Crystal record: CdMg4O5 (Cm)

This crystal was built from CdZn4O5 (Cm; itself made from ZnO by substitution) by replacing Zn by Mg.

The geometry is from PBEsol (VASP, 520 eV cutoff) under symmetry constraints. Single-point runs followed with the hybrid HSE06@PBE (GPAW). Values from the machine-learned potential PET-OMat-S follow a separate relaxation.

Computing times, on virtual CPUs of a shared server
Method | k-points | One run
PBEsol (VASP) | 10×10×10 | not given
HSE06@PBE (GPAW) | 5×5×5 | 40 min on 8 CPUs
PET-OMat-S | n/a | under 1 s on 1 CPU
One run is the wall time to compute the 10-atom cell from scratch, at fixed geometry with those k-points, plus any analysis of its bands, orbitals and charges, which differs between methods.

The crystal is monoclinic (Cm). Its primitive cell in POSCAR format:
CdMg4O5
1.0
0.9451 -3.1513 0
4.7745 3.1493 -0.013
0.935 1.9978 7.0256
O Mg Cd
5 4 1
Direct
0.1799 0.3419 0.0178
0.3951 0.9377 0.8525
0.597 0.5515 0.6425
0.8069 0.1359 0.4778
0.0192 0.7834 0.255
0.993 0.991 0.995
0.1951 0.6033 0.7869
0.406 0.1983 0.6137
0.6056 0.8072 0.404
0.8023 0.3999 0.2048

Mg has 4 O at 1.96 to 2.00 Å; Cd has 4 O at 2.19 to 2.20 Å.

Band gap (eV): PBEsol gives 1.87, HSE06@PBE gives 3.39
Formation energy (eV/atom): PBEsol gives −2.341
Volume per atom (Å³): PBEsol gives 12.67, PET-OMat-S gives 13.09
Bulk modulus (GPa): PET-OMat-S gives 108
Harmonic-mean electron mass (m_e): PBEsol gives 0.307

In PBEsol the gap is nearly direct; the valence edge is mainly O p.

At 0 K, PET-OMat-S finds no imaginary vibration in a supercell of 80 atoms.